Relaxed structures: ZrTi3N4

Films of ZrTi3N4 with (010) faces were cut to different thicknesses. Each has the bulk's composition, and bare surfaces. Indices refer to the conventional cell of the ordered crystal (C2/m). On the cubic axes of the simpler crystal in which Ti and Zr aren't told apart, (010) is of the type {110}. The in-plane lattice was held at the bulk's, and all atoms relaxed.

ZrTi3N4 (C2/m), relaxed in PBEsol:
{"group": "C2/m", "cell": {"a": 10.07, "b": 3.038, "c": 5.288, "beta": 99.98}, "sites": [["N", "4i", 0.1269, 0, 0.3841], ["N", "4i", 0.1324, 0.5, 0.8677], ["Ti", "2d", 0, 0.5, 0.5], ["Ti", "4i", 0.2477, 0, 0.7407], ["Zr", "2a", 0, 0, 0]]}

The (010) surface of ZrTi3N4 (C2/m), 4.6 Å film, relaxed in PBEsol:
24
Lattice="5.2884 -0.0002 0 -1.7443 9.9181 0 0 0 16.0383" pbc="T T F"
N 4.326 1.279 6.526
N 2.564 3.686 6.547
Zr -0.872 4.959 6.526
N 0.98 6.232 6.547
N -0.782 8.639 6.526
Ti 2.644 0 6.692
Ti 0.93 2.527 6.697
Ti 2.614 7.391 6.697
Zr 0 0 8.019
N 1.803 1.28 8.019
Ti 3.538 2.449 8.019
N 0.009 3.715 8.019
Ti 1.772 4.959 8.019
N 3.535 6.203 8.019
Ti 0.006 7.469 8.019
N 1.741 8.638 8.019
Ti 2.644 0 9.346
Ti 0.93 2.527 9.341
Ti 2.614 7.391 9.341
N 4.326 1.279 9.512
N 2.564 3.686 9.491
Zr -0.872 4.959 9.512
N 0.98 6.232 9.491
N -0.782 8.639 9.512

The (010) surface of ZrTi3N4 (C2/m), 6.1 Å film, relaxed in PBEsol:
32
Lattice="5.2884 -0.0002 0 -1.7443 9.9181 0 0 0 17.5574" pbc="T T F"
N 4.34 1.281 6.535
Zr -0.872 4.959 6.493
N -0.796 8.637 6.535
N 2.569 3.687 6.563
N 0.975 6.231 6.563
Ti 2.644 0 6.72
Ti 0.902 2.505 6.723
Ti 2.642 7.413 6.723
Ti 3.508 2.471 7.929
Ti 0.036 7.447 7.929
Zr 0 0 7.979
N 1.808 1.267 7.987
N 0.029 3.684 7.968
Ti 1.772 4.959 7.954
N 3.515 6.234 7.968
N 1.736 8.651 7.987
Ti 2.644 0 9.604
N 4.387 1.275 9.59
Ti 0.908 2.488 9.628
N 2.608 3.692 9.57
Zr -0.872 4.959 9.578
N 0.936 6.226 9.57
Ti 2.636 7.43 9.628
N -0.843 8.643 9.59
Ti 3.515 2.454 10.835
Ti 1.772 4.959 10.838
Ti 0.03 7.464 10.835
N 1.847 1.272 10.994
N 0.077 3.678 11.022
N 3.467 6.24 11.022
N 1.697 8.646 10.994
Zr 0 0 11.065

The (010) surface of ZrTi3N4 (C2/m), 7.6 Å film, relaxed in PBEsol:
40
Lattice="5.2884 -0.0002 0 -1.7443 9.9181 0 0 0 19.0765" pbc="T T F"
N 4.336 1.287 6.535
Zr -0.872 4.959 6.503
N -0.791 8.631 6.535
N 2.57 3.691 6.562
N 0.974 6.227 6.562
Ti 2.644 0 6.729
Ti 0.899 2.51 6.727
Ti 2.645 7.408 6.727
Zr 0 0 7.933
Ti 3.511 2.47 7.904
Ti 1.772 4.959 7.918
Ti 0.033 7.448 7.904
N 1.807 1.272 8.004
N 0.029 3.685 7.99
N 3.515 6.233 7.99
N 1.737 8.646 8.004
Ti 2.644 0 9.538
N 4.367 1.3 9.538
Ti 0.911 2.505 9.538
N 2.596 3.693 9.538
Zr -0.872 4.959 9.538
N 0.948 6.225 9.538
Ti 2.633 7.413 9.538
N -0.823 8.618 9.538
Zr 0 0 11.144
N 1.807 1.272 11.073
N 0.029 3.685 11.087
N 3.515 6.233 11.087
N 1.737 8.646 11.073
Ti 3.511 2.47 11.172
Ti 1.772 4.959 11.159
Ti 0.033 7.448 11.172
Ti 2.644 0 12.348
Ti 0.899 2.51 12.35
Ti 2.645 7.408 12.35
N 4.336 1.287 12.542
N 2.57 3.691 12.514
N 0.974 6.227 12.514
N -0.791 8.631 12.542
Zr -0.872 4.959 12.574
